Relaxed structures: BaTa6O16

The amount of Ru in BaTa6O16 was varied, by putting it in place of one Ta atom (site 4 of 4) in cells of 46 and 23 atoms. In each cell the atoms and the lattice relaxed.

BaTa6O16 (Amm2), relaxed in r2SCAN (our DFT code):
{"group": "Amm2", "cell": {"a": 3.881, "b": 10.282, "c": 15.127}, "sites": [["Ba", "2a", 0, 0, 0.9999], ["O", "2a", 0, 0, 0.5973], ["O", "2a", 0, 0, 0.8146], ["O", "2b", 0.5, 0, 0.1223], ["O", "2b", 0.5, 0, 0.4574], ["O", "4d", 0, 0.1763, 0.1485], ["O", "4d", 0, 0.191, 0.4192], ["O", "4e", 0.5, 0.1226, 0.7056], ["O", "4e", 0.5, 0.127, 0.9048], ["O", "4e", 0.5, 0.1505, 0.2888], ["O", "4e", 0.5, 0.1983, 0.5528], ["Ta", "2b", 0.5, 0, 0.5926], ["Ta", "2b", 0.5, 0, 0.8056], ["Ta", "4e", 0.5, 0.1852, 0.4149], ["Ta", "4e", 0.5, 0.1858, 0.1664]]}

BaTa6O16 (Amm2), relaxed in PBEsol (our DFT code):
{"group": "Amm2", "cell": {"a": 3.879, "b": 10.282, "c": 15.057}, "sites": [["Ba", "2a", 0, 0, 0.9995], ["O", "2a", 0, 0, 0.5984], ["O", "2a", 0, 0, 0.816], ["O", "2b", 0.5, 0, 0.1212], ["O", "2b", 0.5, 0, 0.4573], ["O", "4d", 0, 0.1753, 0.1466], ["O", "4d", 0, 0.1909, 0.4193], ["O", "4e", 0.5, 0.1231, 0.7064], ["O", "4e", 0.5, 0.1268, 0.9063], ["O", "4e", 0.5, 0.1511, 0.2883], ["O", "4e", 0.5, 0.197, 0.5532], ["Ta", "2b", 0.5, 0, 0.5931], ["Ta", "2b", 0.5, 0, 0.8062], ["Ta", "4e", 0.5, 0.1851, 0.4147], ["Ta", "4e", 0.5, 0.1858, 0.165]]}

BaTa6O16 (Amm2), relaxed in BEEF-vdW (VASP):
{"group": "Amm2", "cell": {"a": 3.916, "b": 10.399, "c": 15.273}, "sites": [["Ba", "2a", 0, 0, 0], ["O", "2a", 0, 0, 0.5971], ["O", "2a", 0, 0, 0.8146], ["O", "2b", 0.5, 0, 0.1221], ["O", "2b", 0.5, 0, 0.4573], ["O", "4d", 0, 0.1765, 0.1492], ["O", "4d", 0, 0.1897, 0.4179], ["O", "4e", 0.5, 0.1227, 0.7059], ["O", "4e", 0.5, 0.1273, 0.9048], ["O", "4e", 0.5, 0.1502, 0.2888], ["O", "4e", 0.5, 0.1984, 0.5525], ["Ta", "2b", 0.5, 0, 0.5923], ["Ta", "2b", 0.5, 0, 0.8054], ["Ta", "4e", 0.5, 0.1853, 0.4153], ["Ta", "4e", 0.5, 0.1855, 0.1671]]}

BaTa6O16 (Amm2), relaxed in r2SCAN+D3(BJ) (our DFT code):
{"group": "Amm2", "cell": {"a": 3.876, "b": 10.257, "c": 15.097}, "sites": [["Ba", "2a", 0, 0, 0.9999], ["O", "2a", 0, 0, 0.5976], ["O", "2a", 0, 0, 0.8146], ["O", "2b", 0.5, 0, 0.1218], ["O", "2b", 0.5, 0, 0.4574], ["O", "4d", 0, 0.1761, 0.1483], ["O", "4d", 0, 0.1912, 0.4192], ["O", "4e", 0.5, 0.1229, 0.7058], ["O", "4e", 0.5, 0.1268, 0.9051], ["O", "4e", 0.5, 0.1496, 0.2887], ["O", "4e", 0.5, 0.1983, 0.5528], ["Ta", "2b", 0.5, 0, 0.5927], ["Ta", "2b", 0.5, 0, 0.8057], ["Ta", "4e", 0.5, 0.1851, 0.4148], ["Ta", "4e", 0.5, 0.1857, 0.1662]]}

Ru substituting for Ta (site 4 of 4) in BaTa6O16 (Amm2), 8.33% Ru, spin-polarized, relaxed in r2SCAN (our DFT code):
46
Lattice="-7.7524 0 0 3.8762 -5.114 7.5655 -3.8762 5.113 7.5649" pbc="T T T"
O -5.814 -0.025 1.836
O -1.938 -0.042 1.876
O -1.938 -1.493 4.339
O -5.814 1.53 4.331
O -5.814 -1.527 4.412
O -1.938 1.534 4.362
O -9.69 3.819 6.083
O -5.814 3.797 6.07
O -1.938 -3.81 6.155
O 1.938 -3.835 6.181
Ta -1.938 -1.879 6.204
Ta -5.814 1.867 6.204
Ta -5.814 -1.913 6.318
O -3.875 -1.916 6.34
O -0.001 -1.916 6.34
Ta -1.938 1.886 6.278
O -7.751 1.969 6.331
O -3.878 1.969 6.331
O -5.814 0.023 6.943
O -1.938 0.005 6.919
Ba -7.737 4.963 7.582
Ba -3.892 4.963 7.582
O -1.938 2.083 8.346
O -5.814 -2.01 8.384
O -1.938 -2.006 8.364
O -5.814 2.109 8.356
O -7.753 0.035 9.027
Ta -5.814 0.023 8.975
O -3.876 0.035 9.027
Ta -1.938 0.003 8.961
O -3.878 -3.332 9.777
O 0.002 -3.332 9.777
O -7.739 3.249 9.943
O -3.89 3.249 9.943
Ta -1.938 -3.199 10.019
Ta 1.938 -3.242 10.078
Ta -9.69 3.216 10.134
Ru -5.814 3.168 10.063
O -1.938 -1.256 10.678
O -5.814 -1.24 10.684
O -1.938 1.248 10.66
O -5.814 1.283 10.656
Ta -5.814 0.026 12.194
Ta -1.938 0.02 12.188
O -7.754 0.051 12.322
O -3.874 0.051 12.322

Ru substituting for Ta (site 4 of 4) in BaTa6O16 (Amm2), 8.33% Ru, spin-polarized, relaxed in PBEsol (our DFT code):
46
Lattice="-7.7485 0 0 3.8742 -5.1142 7.5287 -3.8742 5.1099 7.5259" pbc="T T T"
O -5.811 -0.029 1.807
O -1.937 -0.047 1.86
O -1.937 -1.498 4.307
O -5.811 1.536 4.302
O -1.937 1.54 4.329
O -5.811 -1.532 4.381
O -9.686 3.822 6.074
O -5.811 3.797 6.064
O -1.937 -3.812 6.152
O 1.937 -3.839 6.176
Ta -1.937 -1.879 6.176
Ta -5.811 1.865 6.18
Ta -1.937 1.886 6.237
Ta -5.811 -1.914 6.277
O -3.874 -1.911 6.306
O -0.001 -1.911 6.306
O -7.747 1.97 6.3
O -3.876 1.97 6.3
O -5.811 0.019 6.908
O -1.937 0.007 6.883
Ba -7.731 4.958 7.537
Ba -3.891 4.958 7.537
O -5.811 -2 8.35
O -1.937 -1.994 8.323
O -5.811 2.093 8.316
O -1.937 2.07 8.311
Ta -5.811 0.021 8.937
Ta -1.937 0.004 8.923
O -7.749 0.036 8.996
O -3.874 0.036 8.996
O -3.875 -3.346 9.697
O 0 -3.346 9.697
O -7.732 3.246 9.88
O -3.891 3.246 9.88
Ta -1.937 -3.204 9.954
Ta 1.937 -3.244 10.001
Ru -5.811 3.166 10
Ta -9.686 3.211 10.056
O -1.937 -1.264 10.633
O -5.811 -1.247 10.643
O -1.937 1.248 10.618
O -5.811 1.289 10.613
Ta -5.811 0.029 12.14
Ta -1.937 0.014 12.136
O -7.751 0.05 12.283
O -3.872 0.05 12.283

Ru substituting for Ta (site 4 of 4) in BaTa6O16 (Amm2), 8.33% Ru, spin-polarized, relaxed in BEEF-vdW (VASP):
46
Lattice="-7.8255 0 0 3.9127 -5.1709 7.6402 -3.9127 5.1772 7.6444" pbc="T T T"
O -5.869 -0.02 1.853
O -1.956 -0.028 1.879
O -1.956 -1.505 4.38
O -1.956 1.547 4.414
O -5.869 1.553 4.38
O -5.869 -1.535 4.452
O -5.869 3.847 6.147
O 1.956 -3.867 6.226
O -1.956 -3.844 6.2
O -9.782 3.867 6.158
Ta -1.956 -1.896 6.26
Ta -5.869 1.898 6.267
Ta -5.869 -1.928 6.39
O -3.912 -1.93 6.387
O 0 -1.93 6.387
Ta -1.956 1.915 6.362
O -7.824 1.979 6.38
O -3.914 1.979 6.38
O -5.869 0.03 7.013
O -1.956 0.004 6.991
Ba -7.811 5.059 7.661
Ba -3.928 5.059 7.661
O -5.869 2.125 8.445
O -1.956 2.102 8.428
O -5.869 -2.035 8.46
O -1.956 -2.034 8.451
O -7.827 0.033 9.117
Ta -5.869 0.024 9.064
O -3.912 0.033 9.117
Ta -1.956 0.001 9.051
O -3.914 -3.36 9.898
O 0.001 -3.36 9.898
O -7.816 3.295 10.04
O -3.922 3.295 10.04
Ta -1.956 -3.232 10.128
Ta 1.956 -3.285 10.199
Ru -5.869 3.206 10.163
Ta -9.782 3.264 10.25
O -5.869 -1.252 10.794
O -1.956 -1.265 10.79
O -5.869 1.295 10.77
O -1.956 1.27 10.777
Ta -5.869 0.021 12.316
Ta -1.956 0.022 12.311
O -7.827 0.042 12.447
O -3.911 0.042 12.447

Ru substituting for Ta (site 4 of 4) in BaTa6O16 (Amm2), 8.33% Ru, spin-polarized, relaxed in r2SCAN+D3(BJ) (our DFT code):
46
Lattice="-7.7412 0 0 3.8706 -5.1032 7.551 -3.8706 5.0992 7.5483" pbc="T T T"
O -5.806 -0.026 1.823
O -1.935 -0.043 1.867
O -1.935 -1.483 4.33
O -5.806 1.515 4.318
O -5.806 -1.516 4.404
O -1.935 1.521 4.35
O -9.676 3.809 6.071
O -5.806 3.785 6.057
O -1.935 -3.805 6.154
O 1.935 -3.831 6.179
Ta -1.935 -1.876 6.192
Ta -5.806 1.858 6.187
Ta -5.806 -1.91 6.304
O -3.87 -1.914 6.328
O -0.001 -1.914 6.328
Ta -1.935 1.878 6.259
O -7.739 1.964 6.318
O -3.873 1.964 6.318
O -5.806 0.021 6.931
O -1.935 0.004 6.906
Ba -7.725 4.944 7.564
Ba -3.887 4.944 7.564
O -1.935 -2.002 8.346
O -5.806 2.104 8.338
O -1.935 2.078 8.329
O -5.806 -2.005 8.368
Ta -1.935 0.003 8.944
O -7.742 0.034 9.013
Ta -5.806 0.023 8.959
O -3.87 0.034 9.013
O -3.872 -3.329 9.751
O 0.002 -3.329 9.751
O -7.727 3.241 9.923
O -3.885 3.241 9.923
Ta -1.935 -3.195 9.994
Ru -5.806 3.161 10.04
Ta 1.935 -3.236 10.053
Ta -9.676 3.209 10.111
O -1.935 1.245 10.64
O -5.806 1.281 10.637
O -1.935 -1.257 10.659
O -5.806 -1.241 10.666
Ta -5.806 0.027 12.171
Ta -1.935 0.018 12.165
O -7.743 0.055 12.298
O -3.869 0.055 12.298

Ru substituting for Ta (site 4 of 4) in BaTa6O16 (Amm2), 8.33% Ru, spin-polarized, relaxed in HSE06 (our DFT code):
46
Lattice="-7.7312 0 0 3.8656 -5.1143 7.5495 -3.8656 5.1128 7.5485" pbc="T T T"
O -5.798 -0.029 1.837
O -1.933 -0.051 1.877
O -1.933 -1.502 4.32
O -5.798 1.547 4.327
O -5.798 -1.534 4.396
O -1.933 1.548 4.352
O -1.933 -3.805 6.13
O -9.664 3.824 6.082
O -5.798 3.804 6.072
O 1.933 -3.831 6.158
Ta -1.933 -1.878 6.195
Ta -5.798 1.877 6.209
Ta -5.798 -1.908 6.309
O -3.865 -1.914 6.313
O -0.001 -1.914 6.313
Ta -1.933 1.892 6.273
O -7.73 1.967 6.311
O -3.866 1.967 6.311
O -5.798 0.024 6.925
O -1.933 0.007 6.9
Ba -7.716 4.98 7.57
Ba -3.881 4.98 7.57
O -1.933 -2.006 8.34
O -5.798 2.102 8.343
O -1.933 2.073 8.329
O -5.798 -2.011 8.361
Ta -1.933 -0.001 8.941
O -7.732 0.029 9
Ta -5.798 0.027 8.957
O -3.865 0.029 9
O -3.867 -3.338 9.755
O 0.001 -3.338 9.755
O -7.71 3.245 9.921
O -3.887 3.245 9.921
Ta -1.933 -3.198 10.01
Ru -5.798 3.166 10.05
Ta 1.933 -3.245 10.061
Ta -9.664 3.215 10.114
O -1.933 -1.253 10.648
O -1.933 1.242 10.637
O -5.798 1.283 10.634
O -5.798 -1.236 10.653
Ta -5.798 0.021 12.169
Ta -1.933 0.018 12.166
O -7.733 0.035 12.3
O -3.864 0.035 12.3

Ru substituting for Ta (site 4 of 4) in BaTa6O16 (Amm2), 16.7% Ru, spin-polarized, relaxed in r2SCAN (our DFT code):
23
Lattice="3.8621 0 0 0 5.1053 7.5376 0 -5.1134 7.5431" pbc="T T T"
O 1.931 -0.031 1.874
O 1.931 -1.507 4.335
O 1.931 1.518 4.323
O 1.931 3.797 6.043
O 1.931 -3.813 6.179
Ta 1.931 -1.895 6.223
Ta 1.931 1.865 6.202
O 0 -1.851 6.274
O 0 1.98 6.321
O 1.931 0.023 6.913
Ba 0 4.857 7.588
O 1.931 -1.997 8.336
O 1.931 2.135 8.325
Ta 1.931 -0.004 8.943
O 0 0.074 8.986
O 0 -3.311 9.711
Ta 1.931 -3.25 9.995
O 0 3.184 9.986
Ru 1.931 3.14 10.058
O 1.931 -1.249 10.649
O 1.931 1.251 10.621
Ta 1.931 0.025 12.154
O 0 0.071 12.308

Ru substituting for Ta (site 4 of 4) in BaTa6O16 (Amm2), 16.7% Ru, spin-polarized, relaxed in PBEsol (our DFT code):
23
Lattice="3.8584 0 0 0 5.1041 7.5019 0 -5.1078 7.5043" pbc="T T T"
O 1.929 -0.043 1.865
O 1.929 -1.507 4.301
O 1.929 1.525 4.295
O 1.929 3.803 6.043
O 1.929 -3.811 6.17
Ta 1.929 -1.891 6.185
O 0 -1.833 6.236
Ta 1.929 1.868 6.175
O 0 1.989 6.29
O 1.929 0.025 6.877
Ba 0 4.858 7.551
O 1.929 -1.983 8.296
O 1.929 2.112 8.287
Ta 1.929 0 8.903
O 0 0.078 8.963
O 0 -3.32 9.628
Ta 1.929 -3.248 9.925
O 0 3.185 9.908
Ru 1.929 3.139 9.992
O 1.929 -1.252 10.606
O 1.929 1.264 10.581
Ta 1.929 0.027 12.102
O 0 0.075 12.269

Ru substituting for Ta (site 4 of 4) in BaTa6O16 (Amm2), 16.7% Ru, spin-polarized, relaxed in BEEF-vdW (VASP):
23
Lattice="3.9017 0 0 0 5.1742 7.6184 0 -5.1704 7.6158" pbc="T T T"
O 1.951 -0.011 1.877
O 1.951 -1.516 4.375
O 1.951 1.539 4.377
O 1.951 3.852 6.128
O 1.951 -3.844 6.216
O 0 -1.874 6.327
Ta 1.951 -1.909 6.284
Ta 1.951 1.899 6.275
O 0 1.994 6.372
O 1.951 0.028 6.982
Ba 0 4.975 7.664
O 1.951 -2.022 8.417
O 1.951 2.144 8.414
Ta 1.951 -0.003 9.032
O 0 0.064 9.082
O 0 -3.332 9.84
Ta 1.951 -3.287 10.108
O 0 3.241 10.073
Ru 1.951 3.182 10.162
O 1.951 1.271 10.737
O 1.951 -1.255 10.761
Ta 1.951 0.022 12.275
O 0 0.059 12.431

Ru substituting for Ta (site 4 of 4) in BaTa6O16 (Amm2), 16.7% Ru, spin-polarized, relaxed in r2SCAN+D3(BJ) (our DFT code):
23
Lattice="3.8563 0 0 0 5.0915 7.5217 0 -5.1019 7.5287" pbc="T T T"
O 1.928 -0.034 1.866
O 1.928 -1.495 4.326
O 1.928 1.504 4.311
O 1.928 3.786 6.031
O 1.928 -3.808 6.178
Ta 1.928 -1.892 6.21
Ta 1.928 1.857 6.185
O 0 -1.847 6.259
O 0 1.974 6.308
O 1.928 0.021 6.9
Ba 0 4.839 7.572
O 1.928 -1.992 8.32
O 1.928 2.128 8.307
Ta 1.928 -0.003 8.926
O 0 0.074 8.974
O 0 -3.307 9.684
Ta 1.928 -3.244 9.971
Ru 1.928 3.135 10.036
O 0 3.176 9.966
O 1.928 -1.25 10.631
O 1.928 1.25 10.603
Ta 1.928 0.025 12.132
O 0 0.076 12.285

Ru substituting for Ta (site 4 of 4) in BaTa6O16 (Amm2), 16.7% Ru, spin-polarized, relaxed in HSE06 (our DFT code):
23
Lattice="3.8518 0 0 0 5.1028 7.5145 0 -5.1191 7.5256" pbc="T T T"
O 1.926 -0.038 1.871
O 1.926 -1.508 4.31
O 1.926 1.535 4.316
O 1.926 3.806 6.047
O 1.926 -3.811 6.142
O 0 -1.863 6.231
Ta 1.926 -1.895 6.22
Ta 1.926 1.878 6.207
O 0 1.977 6.297
O 1.926 0.021 6.887
Ba 0 4.889 7.567
O 1.926 -2.005 8.301
O 1.926 2.117 8.308
Ta 1.926 -0.004 8.918
O 0 0.053 8.952
O 0 -3.321 9.687
Ta 1.926 -3.262 9.983
Ru 1.926 3.135 10.045
O 0 3.176 9.966
O 1.926 -1.251 10.607
O 1.926 1.245 10.595
Ta 1.926 0.009 12.121
O 0 0.032 12.273
